Relaxed structures from a DFT study of InGaZnO4 (R3m) with Ti on 25% of the Zn sites (3.1×10²¹ cm⁻³); crystal with Ga and Zn in separate layers, periodic array of neutral dopants, at the undoped r2SCAN lattice

They can include metastable forms, forms that only their symmetry keeps from distorting, and reference structures, such as a clean host or a free molecule. Many lattices were held, and may come from another functional.

A doped cell (Ga4In4TiZn3O16, net moment 1 μB), relaxed in r2SCAN on the undoped crystal's lattice:
{"group": "R3m", "cell": {"a": 6.621, "c": 25.765}, "sites": [["Ga", "3a", 0, 0, 0.5686], ["Ga", "9b", 0.1682, 0.3365, 0.9001], ["In", "3a", 0, 0, 0.7823], ["In", "9b", 0.1674, 0.3349, 0.1174], ["O", "3a", 0, 0, 0.0736], ["O", "3a", 0, 0, 0.4934], ["O", "3a", 0, 0, 0.6455], ["O", "3a", 0, 0, 0.9087], ["O", "9b", 0.0015, 0.5008, 0.0763], ["O", "9b", 0.0015, 0.5008, 0.6467], ["O", "9b", 0.0016, 0.5008, 0.4922], ["O", "9b", 0.0019, 0.501, 0.9046], ["Ti", "3a", 0, 0, 0.9961], ["Zn", "9b", 0.1681, 0.3361, 0.334]]}
